Relaxed structures: AgAlSe2

Films of AgAlSe2 with (110) faces were cut to different thicknesses. Each has the bulk's composition, and bare surfaces. The in-plane lattice was held at the bulk's, and all atoms relaxed.

The (110) surface of AgAlSe2 (I-42d), 4.3 Å film, relaxed in PBE:
8
Lattice="7.0075 -0.0001 0 -1.8219 6.7665 0 0 0 15.4327" pbc="T T F"
Se 1.213 4.436 6.032
Se 5.75 0.78 6.809
Al 1.933 6.298 7.297
Ag -0.733 3.711 7.508
Ag 2.771 3.71 7.925
Al -1.57 6.298 8.136
Se 2.246 0.78 8.624
Se 4.717 4.436 9.4

The (110) surface of AgAlSe2 (I-42d), 6.4 Å film, relaxed in PBE:
12
Lattice="7.0075 -0.0001 0 -1.8219 6.7665 0 0 0 17.564" pbc="T T F"
Se 1.52 4.352 6.242
Se 5.794 0.655 6.75
Ag -0.609 3.25 7.274
Al 1.875 6.388 7.288
Se 2.179 0.987 8.513
Al 6.949 0.045 8.782
Ag 1.984 3.85 8.782
Se 4.799 4.406 9.051
Al -0.496 3.295 10.276
Ag 1.889 6.51 10.29
Se 6.059 1.002 10.814
Se 1.379 4.168 11.322

The (110) surface of AgAlSe2 (I-42d), 8.5 Å film, relaxed in PBE:
16
Lattice="7.0075 -0.0001 0 -1.8219 6.7665 0 0 0 19.6952" pbc="T T F"
Se 1.482 4.437 6.095
Se 5.815 0.635 6.741
Ag -0.528 3.211 7.167
Al 1.902 6.359 7.311
Ag 2.305 3.733 8.477
Se 2.259 0.888 8.713
Al 6.964 0.036 8.762
Se 4.958 4.383 8.978
Se 5.869 1 10.718
Al 6.053 3.419 10.933
Se 1.348 4.271 10.982
Ag 3.216 0.35 11.218
Al 2.813 2.976 12.384
Ag -1.439 6.595 12.528
Se 4.904 4.018 12.954
Se 2.393 1.054 13.6

The (110) surface of AgAlSe2 (I-42d), 10.7 Å film, relaxed in PBE:
20
Lattice="7.0075 -0.0001 0 -1.8219 6.7665 0 0 0 21.8265" pbc="T T F"
Se 1.54 4.44 6.08
Se 5.836 0.673 6.829
Ag -0.472 3.261 7.177
Al 1.922 6.362 7.309
Ag 2.322 3.728 8.472
Se 2.27 0.904 8.664
Al -0.008 0.04 8.829
Se 4.963 4.389 8.964
Se 5.975 1 10.841
Ag 3.459 0.034 10.913
Al 6.03 3.434 10.913
Se 1.359 4.121 10.985
Se 4.83 4.217 12.862
Al 2.552 3.38 12.997
Se 2.31 0.956 13.163
Ag 6.604 0.171 13.354
Al 2.135 6.64 14.517
Ag -0.678 2.991 14.649
Se 1.639 4.34 14.997
Se 5.713 0.742 15.747
